Monoclinic SnZr2Se3Te2S from first principles

This crystal was built from HfZr2Se3Te3 (Cm; itself made from ZrSe2 by substitution) by replacing 33.3% of the Te by S in an ordered pattern, then replacing Hf by Sn.

r2SCAN+D3(BJ): meta-GGA DFT (VASP), gave the structure
rev-vdW-DF2: plane-wave DFT (VASP), relaxed for itself

Computing times, on virtual CPUs of a shared Intel Xeon server
Method | k-points | One run
r2SCAN+D3(BJ) (VASP) | 8×8×4 | not given
r2SCAN+D3(BJ) (GPAW) | 8×8×4 | 9.7 min on 8 CPUs
rev-vdW-DF2 (VASP) | 8×8×4 | not given
OFR2 (VASP) | 8×8×4 | not given
HSE06+D3(BJ) (VASP) | 8×8×4 | not given
One run is the wall time to compute the 9-atom cell from scratch, at fixed geometry with those k-points, plus any analysis of its bands, orbitals and charges, which differs between methods. HSE06+D3(BJ) (VASP) takes its exact exchange from every second k-point along each axis.

The formation energy's elemental references include the S8 molecule. The density of states is a broadened average over interpolated bands, and can be 20% or more from the value at the Fermi level itself.

The crystal is monoclinic (Cm). Its primitive cell in fractional coordinates:
a, b, c = 3.823, 7.492, 9.491 Å; α, β, γ = 106.39°, 90°, 104.78°
Se 0.1886 0.3772 0.1361
Se 0.1431 0.2862 0.5302
Se 0.5253 0.0505 0.8027
Zr 0.0016 0.0032 0.9828
Zr 0.3267 0.6534 0.6878
S 0.8158 0.6317 0.857
Te 0.4604 0.9208 0.1927
Te 0.8713 0.7426 0.4783
Sn 0.6672 0.3344 0.3323

Formation energy (eV/atom): r2SCAN+D3(BJ) gives −1.045, rev-vdW-DF2 gives −0.903
Volume per atom (Å³): r2SCAN+D3(BJ) gives 27.93, rev-vdW-DF2 gives 27.43
Density of states at E_F (states/eV per atom): r2SCAN+D3(BJ) gives 0.21, rev-vdW-DF2 gives 0.32

It has no band gap in r2SCAN+D3(BJ), and the states at the Fermi level are mainly Zr d and Te p. It has none in HSE06+D3(BJ) either.